Relaxed structures: WSnSe4

In WSnSe4, every Se atom was replaced by S or Te. Each began in the structure of WSnSe4, and the atoms and the lattice relaxed within its symmetry.

WSnS4 (P3m1), unstable to distortion according to a learned potential, relaxed in rVV10:
{"group": "P3m1", "cell": {"a": 3.527, "c": 11.832}, "sites": [["S", "1a", 0, 0, 0.7469], ["S", "1b", "1/3", "2/3", 0.5045], ["S", "1b", "1/3", "2/3", 0.9924], ["S", "1c", "2/3", "1/3", 0.2559], ["Sn", "1a", 0, 0, 0.1243], ["W", "1c", "2/3", "1/3", 0.6259]]}

WSnS4 (P3m1), held on the lattice of WSnSe4, relaxed in rVV10:
{"group": "P3m1", "cell": {"a": 3.691, "c": 12.471}, "sites": [["S", "1a", 0, 0, 0.7355], ["S", "1b", "1/3", "2/3", 0.002], ["S", "1b", "1/3", "2/3", 0.5173], ["S", "1c", "2/3", "1/3", 0.2451], ["Sn", "1a", 0, 0, 0.1236], ["W", "1c", "2/3", "1/3", 0.6265]]}
